Relaxed structures: GeBi2Sb2Te7

One point defect at a time was put into GeBi2Sb2Te7: Sb vacancy (site 1 of 2); Sb-on-Bi antisite (site 2 of 2). The perfect cell has 36 atoms. Its lattice was held, and the atoms relaxed.

A neutral Sb vacancy (site 1 of 2) in GeBi2Sb2Te7 (P3m1), 36-atom cell, spin-polarized, relaxed in rev-vdW-DF2 (VASP):
{"group": "P31m", "cell": {"a": 7.527, "c": 23.832}, "sites": [["Bi", "1a", 0, 0, 0.663], ["Bi", "2b", "1/3", "2/3", 0.6609], ["Bi", "3c", 0, 0.6566, 0.0798], ["Ge", "3c", 0, 0.3339, 0.4991], ["Sb", "2b", "1/3", "2/3", 0.9112], ["Sb", "3c", 0, 0.6674, 0.3419], ["Te", "1a", 0, 0, 0.1546], ["Te", "1a", 0, 0, 0.4279], ["Te", "2b", "1/3", "2/3", 0.1591], ["Te", "2b", "1/3", "2/3", 0.4281], ["Te", "3c", 0, 0.3245, 0.9959], ["Te", "3c", 0, 0.333, 0.2697], ["Te", "3c", 0, 0.3355, 0.7371], ["Te", "3c", 0, 0.6659, 0.57], ["Te", "3c", 0, 0.6703, 0.8467]]}

A neutral Sb-on-Bi antisite (site 2 of 2) in GeBi2Sb2Te7 (P3m1), 36-atom cell, relaxed in rev-vdW-DF2 (VASP):
{"group": "P31m", "cell": {"a": 7.527, "c": 23.832}, "sites": [["Bi", "2b", "1/3", "2/3", 0.6558], ["Bi", "3c", 0, 0.6665, 0.0849], ["Ge", "3c", 0, 0.3366, 0.4986], ["Sb", "1a", 0, 0, 0.657], ["Sb", "1a", 0, 0, 0.9141], ["Sb", "2b", "1/3", "2/3", 0.9147], ["Sb", "3c", 0, 0.6678, 0.3446], ["Te", "1a", 0, 0, 0.1602], ["Te", "1a", 0, 0, 0.4286], ["Te", "2b", "1/3", "2/3", 0.1603], ["Te", "2b", "1/3", "2/3", 0.4285], ["Te", "3c", 0, 0.3251, 0.7301], ["Te", "3c", 0, 0.3325, 0.9975], ["Te", "3c", 0, 0.3331, 0.2728], ["Te", "3c", 0, 0.6645, 0.8427], ["Te", "3c", 0, 0.6686, 0.5693]]}
